Orthorhombic CdPdO2 from first principles

The starting structure is that of AgO (P2_1/c), with Ag replaced by equal parts of Pd and Cd in one ordered arrangement.

Structure relaxed by PBE in the program GPAW. Also run on that structure: the hybrid HSEsol (VASP) and r2SCAN (VASP). Relaxed separately: the machine-learned potential MACE-MPA-0.

Computing times, on virtual CPUs of a shared server
Method | k-points | One run
PBE (GPAW) | 5×5×4 | 2.3 min on 2 CPUs
r2SCAN (VASP) | 5×5×4 | not given
HSEsol (VASP) | 3×3×3 | not given
MACE-MPA-0 | n/a | under 1 s on 1 CPU
One run is the wall time to compute the 8-atom cell from scratch, at fixed geometry with those k-points, plus any analysis of its bands, orbitals and charges, which differs between methods.

In PBE, the conduction edge lies off the points of symmetry and was only roughly located, which at times puts the electron mass 10% or more off.

data_CdPdO2
_symmetry_space_group_name_H-M 'Pmna'
_symmetry_Int_Tables_number 53
_cell_length_a 5.553
_cell_length_b 4.524
_cell_length_c 4.639
_cell_angle_alpha 90
_cell_angle_beta 90
_cell_angle_gamma 90
loop_
_atom_site_label
_atom_site_fract_x
_atom_site_fract_y
_atom_site_fract_z
O1 0.25 0.2106 0.75
Pd1 0 0 0
Cd1 0 0.5 0.5

Cd has 4 O at 2.23 Å; Pd has 4 O at 2.04 Å.

Property | Method and value
Band gap (eV) | PBE gives 0.82, HSEsol gives 2.23, r2SCAN gives 1.11
Formation energy (eV/atom) | PBE gives −0.697, MACE-MPA-0 gives −0.849
Volume per atom (Å³) | PBE gives 14.57, MACE-MPA-0 gives 14.54
Bulk modulus (GPa) | MACE-MPA-0 gives 122
Harmonic-mean electron mass (m_e) | PBE gives 0.558, r2SCAN gives 0.584
Shear modulus (GPa) | MACE-MPA-0 gives 30
Debye temperature from elasticity (K) | MACE-MPA-0 gives 284
Highest TO phonon at Γ (cm⁻¹) | PBE gives 555, MACE-MPA-0 gives 540

In PBE the gap is indirect; the valence edge is mainly O p and Pd d; the conduction edge is mainly Pd d.

At 0 K, PBE finds it unstable, with imaginary vibration at the zone centre (down to 42i cm⁻¹).